Computed properties of CTiO4 (F-43m)

This crystal was derived from GeSiO4 (F-43m; itself made from SiO2 by substitution) by replacing Si by Ti, then replacing Ge by C.

Structure relaxed by PBEsol in the program VASP. Also run on that structure: G0W0@PBE (VASP). Relaxed separately: the machine-learned potential MACE-MPA-0.

Computing times, on virtual CPUs of a shared server
Method | k-points | One run
PBEsol (VASP) | 5×5×5 | not given
r2SCAN (GPAW) | 5×5×5 | 2.9 min on 2 CPUs
r2SCAN0 (VASP) | 3×3×3 | not given
G0W0@PBE (VASP) | 2×2×2 | not given
MACE-MPA-0 | n/a | under 1 s on 1 CPU
One run is the wall time to compute the 6-atom cell from scratch, at fixed geometry with those k-points, plus any analysis of its bands, orbitals and charges, which differs between methods.

The G0W0@PBE k-mesh misses a band edge, which was reached by a step of 0.13 eV along the PBEsol bands. The formation energy's elemental references include diamond-cubic C.

The crystal is cubic (F-43m). Its primitive cell in JSON:
{"lattice_angstrom": [[0.0, 3.6568, 3.6568], [3.6568, 0.0, 3.6568], [3.6568, 3.6568, 0.0]], "species": ["O", "O", "O", "O", "Ti", "C"], "fractional": [[0.3587, 0.3587, 0.3587], [0.924, 0.3587, 0.3587], [0.3587, 0.924, 0.3587], [0.3587, 0.3587, 0.924], [0.5, 0.5, 0.5], [0.25, 0.25, 0.25]]}

At 0 K, PBEsol finds it unstable, with imaginary vibration at the zone centre (down to 85i cm⁻¹).

Band gap (eV): PBEsol gives 3.50, G0W0@PBE gives 6.09
Formation energy (eV/atom): PBEsol gives −2.056, MACE-MPA-0 gives −2.078
Volume per atom (Å³): PBEsol gives 16.30, MACE-MPA-0 gives 16.47
Mean static permittivity: PBEsol gives 7.8
Bulk modulus (GPa): PBEsol gives 139, MACE-MPA-0 gives 131

In PBEsol the gap is indirect; the valence edge is mainly O p; the conduction edge is mainly Ti d.